Relaxed structures: CoCuAl2

Films of CoCuAl2 with (110) faces were cut to different thicknesses. Each has the bulk's composition, and bare surfaces. The in-plane lattice was held at the bulk's, and all atoms relaxed.

The (110) surface of CoCuAl2 (P4/mmm), 4.0 Å film, spin-polarized, relaxed in PBEsol:
8
Lattice="5.9273 0 0 0 4.0343 0 0 0 15.0172" pbc="T T F"
Co 0 0 6.535
Cu 2.964 0 6.51
Al 1.386 2.017 6.473
Al 4.541 2.017 6.473
Al 1.386 0 8.544
Al 4.541 0 8.544
Co 0 2.017 8.482
Cu 2.964 2.017 8.507

The (110) surface of CoCuAl2 (P4/mmm), 6.1 Å film, relaxed in PBEsol:
12
Lattice="5.9273 0 0 0 4.0343 0 0 0 17.0344" pbc="T T F"
Al 1.381 2.017 6.42
Al 4.546 2.017 6.42
Cu 2.964 0 6.517
Co 0 0 6.598
Al 1.389 0 8.517
Al 4.538 0 8.517
Co 0 2.017 8.517
Cu 2.964 2.017 8.517
Co 0 0 10.436
Cu 2.964 0 10.517
Al 1.381 2.017 10.614
Al 4.546 2.017 10.614
